Tb4Mn7Bi6 (Im-3m)

The starting structure is that of Tb4Rh7Sb6 (Im-3m), with Rh replaced by Mn, and Sb replaced by Bi.

VASP relaxed the atoms and the lattice in PBE, with PBE PAW potentials (Mn_pv, Tb_3, Bi), a 520 eV cutoff, Gaussian smearing of 0.1 eV and 4×4×4 k-points along the computed cell's own vectors. The spins are collinear and spin–orbit coupling is left out, so no moment has an orbital part. An atom's moment is the part within a sphere round it, so the atoms' moments needn't add up to the cell's. In a test, such moments on V to Ni lay typically 0.2 to 0.4 μB from measured ordered moments. In a test, a search of spin orders like the one below ended with antiparallel spins for three in four known antiferromagnets, and with parallel ones for seven in eight ferromagnets.

Computing times, on virtual CPUs of a shared Intel Xeon server
Method | k-points | Work | Runs | Total CPU time
PBE (VASP) | 4×4×4 | 1 cell of 17 atoms, relaxed | 5 | 2.2 h
A total includes any relaxation, mostly from another method's geometry, and further runs for band edges, spin states, other properties or references, whose cells and meshes can differ.

The 4f electrons of Tb are frozen in the core, as in Tb³⁺, so no computed moment includes theirs. By Hund's rules the free ion has 9 μB, from spin and orbit together, and a crystal's field can lower that. The PBE formation energy is against the pure elements, each relaxed by the same method, and has no fitted corrections. In a test on known compounds, such values lay typically 0.05 eV per atom from measured enthalpies, and over 0.18 in one case of ten. It doesn't show whether the crystal is stable against other compounds.

The crystal is cubic, Im-3m (No. 229), with a = 9.161 Å. These and the sites are of the conventional cell, and the computed one has 17 atoms.

Element | Site | Position | Spin moment in PBE, without the 4f electrons of Tb (μB)
Mn | 2a | 0, 0, 0 | 3.46
Mn | 12d | 0, 1/4, 1/2 | 3.49
Tb | 8c | 1/4, 1/4, 1/4 | −0.24
Bi | 12e | 0, 0, 0.3089 | −0.08

Property | Method and value
Net spin moment of the 17-atom cell, without the 4f electrons of Tb | PBE gives 23.41 μB
Formation energy | PBE gives −0.080 eV/atom
Volume | PBE gives 22.61 Å³ per atom

In PBE the state given has parallel spins, and no gap or one of under 0.1 eV. Its spins started with sizes of 4 μB on Mn. The crystal was first relaxed from a start with parallel spins, and two other patterns of signs were then tried at that geometry. The first state is the one given. The nearest other had antiparallel spins that don't cancel, with a net moment of 16.57 μB for this cell, and lay 20 meV per atom of Mn above it. An order that wasn't tried may lie lower. The relaxation kept the symmetry of the atoms and their starting spins. Any distortions of under 0.02 Å were then averaged out.